Computed properties of Sn3S4Se2 (P-3m1)

The starting structure is that of SnS2 (P-3m1), with 1/3 of the S replaced by Se in one ordered arrangement.

Method
Structure relaxed by rVV10 in our DFT code. Also run on that structure: the hybrid HSE06 (our DFT code), r2SCAN (our DFT code) and LDA (VASP).

Computing times, on virtual CPUs of a shared Intel Xeon (Granite Rapids) server
Method | k-points | One run
rVV10 (our DFT code) | 10×10×2 | 87 s on 1 CPU
LDA (VASP) | 10×10×2 | not given
r2SCAN (our DFT code) | 10×10×2 | 3.7 min on 2 CPUs
HSE06 (our DFT code) | 6×6×1 | 4.4 min on 1 CPU
One run is the wall time to compute the 9-atom cell from scratch, at fixed geometry with those k-points, plus any analysis of its bands, orbitals and charges, which differs between methods.

The formation energy's elemental references include the S8 molecule. The geometry comes from the rVV10 functional, which tends to make lattice constants too large, by up to about 3%.

Structure
The crystal is trigonal, P-3m1 (No. 164), with a = 3.805 Å, c = 17.732 Å. Its sites are S 2d (1/3, 2/3, 0.0828), 2d (2/3, 1/3, 0.2395); Se 2d (1/3, 2/3, 0.4155); Sn 1a (0, 0, 0), 2c (0, 0, 0.3228).

Properties
Property | Method and value
Band gap (eV) | rVV10 gives 0.66, HSE06 gives 1.40, r2SCAN gives 1.02, LDA gives 0.61
Formation energy (eV/atom) | rVV10 gives −0.420
Volume per atom (Å³) | rVV10 gives 24.70
Harmonic-mean electron mass (m_e) | LDA gives 0.322
Harmonic-mean hole mass (m_e) | LDA gives 0.67
Highest TO phonon at Γ (cm⁻¹) | rVV10 gives 315

In rVV10 the gap is indirect; the valence edge is mainly S p and Se p; the conduction edge is mainly S p and Sn s.

Stability
At 0 K, rVV10 finds no imaginary vibration at the zone centre.